Tetragonal Y5LiIn4 from first principles

This crystal was built from Y5AgIn4 (P4/mmm) by replacing Ag by Li.

The geometry is from r2SCAN (VASP, 520 eV cutoff) under symmetry constraints. Single-point runs followed with OFR2 (VASP). Values from PBEsol (GPAW) and the machine-learned potential PET-OMat-S follow a separate relaxation.

Computing times, on virtual CPUs of a shared Intel Xeon server
Method | k-points | One run
r2SCAN (VASP) | 9×9×2 | not given
r2SCAN (GPAW) | 9×9×2 | 3.1 min on 8 CPUs
PBEsol (GPAW) | 9×9×2 | 2.2 min on 4 CPUs
OFR2 (VASP) | 9×9×2 | not given
PET-OMat-S | n/a | under 1 s on 1 CPU
One run is the wall time to compute the 10-atom cell from scratch, at fixed geometry with those k-points, plus any analysis of its bands, orbitals and charges, which differs between methods.

OFR2 is an orbital-free form of r2SCAN, made for metals, which takes the density's Laplacian in place of the kinetic energy density. The density of states is a broadened average over interpolated bands, and can be 20% or more from the value at the Fermi level itself.

Formation energy (eV/atom): r2SCAN gives −0.498, PBEsol gives −0.447, PET-OMat-S gives −0.405
Volume per atom (Å³): r2SCAN gives 26.25, PBEsol gives 25.11, PET-OMat-S gives 26.34
Bulk modulus (GPa): PET-OMat-S gives 50
Density of states at E_F (states/eV per atom): r2SCAN gives 0.64, PBEsol gives 0.67, OFR2 gives 0.71

It has no band gap in r2SCAN, and the states at the Fermi level are mainly Y d.

At 0 K, PET-OMat-S finds no imaginary vibration in a supercell of 40 atoms.

The crystal is tetragonal (P4/mmm). Its primitive cell in extended XYZ format, in Å:
10
Lattice="3.6451 0 0 0 3.6451 0 0 0 19.7533" pbc="T T T"
Y 0 0 0
Y 0 0 4.029
Y 0 0 15.724
Y 0 0 7.986
Y 0 0 11.767
Li 1.823 1.823 9.877
In 1.823 1.823 2.026
In 1.823 1.823 17.728
In 1.823 1.823 6.08
In 1.823 1.823 13.673